CdTi2C (R3m)

CdTi2C was modelled from MgTi2C (R3m) by replacing Mg by Cd.

Method
The geometry is from r2SCAN (our DFT code, 500 eV cutoff) under symmetry constraints. Values from the hybrid HSE06 (our DFT code), PBEsol (our DFT code) and the machine-learned potential PET-OMat-S follow a separate relaxation.

Computing times, on virtual CPUs of a shared AMD EPYC server
Method | k-points | One run
r2SCAN (our DFT code) | 14×14×14 | 78 s on 1 CPU
r2SCAN (VASP) | 14×14×14 | not given
PBEsol (our DFT code) | 14×14×14 | 51 s on 1 CPU
rMS-RPBEl (VASP) | 14×14×14 | not given
r2SCAN+SOC (our DFT code) | 14×14×14 | 1.7 min on 2 CPUs
HSE06 (our DFT code) | 11×11×11 | 38 s on 8 CPUs
HSE12 (our DFT code) | 11×11×11 | 40 s on 8 CPUs
PET-OMat-S | n/a | under 1 s on 1 CPU
One run is the wall time to compute the 4-atom cell from scratch, at fixed geometry with those k-points, plus any analysis of its bands, orbitals and charges, which differs between methods.

The formation energy's elemental references include diamond-cubic C. The Fermi velocity is from interpolated bands, which at times puts it 10 to 20% too low. HSE06 tends to make a metal's bands too wide and its moments too large, so a GGA is often nearer to measurement. The density of states is a broadened average over interpolated bands, and can be 20% or more from the value at the Fermi level itself.

Properties
Property | r2SCAN | HSE06 | PBEsol | PET-OMat-S
Formation energy (eV/atom) | −0.648 | −0.645 | −0.602 | −0.573
Volume per atom (Å³) | 14.96 | 14.88 | 14.57 | 15.21
Bulk modulus (GPa) | n/a | n/a | 125 | 112
Density of states at E_F (states/eV per atom) | 0.55 | 0.39 | 0.62 | n/a
Shear modulus (GPa) | n/a | n/a | 50 | 58
Debye temperature from elasticity (K) | n/a | n/a | 387 | 417
Highest phonon at Γ (cm⁻¹) | 639 | 656 | 660 | 645
Mean Fermi velocity (10⁵ m/s) | 3.4 | 4.5 | 3.0 | n/a

It has no band gap in r2SCAN, and the states at the Fermi level are mainly Ti d. It has none in HSE06 or HSE12 either.

Experiment
A sample of this composition has been made, with a cell that fits P63/mmc (quoted by Roknuzzaman et al., 2015).

Stability
At 0 K, r2SCAN finds no imaginary vibration at the zone centre.

Structure
The crystal is trigonal, R3m (No. 160, hexagonal axes), with a = 3.086 Å, c = 21.762 Å. Its sites are C 3a (0, 0, 0.1672); Cd 3a (0, 0, 0.9997); Ti 3a (0, 0, 0.7814), 3a (0, 0, 0.5514).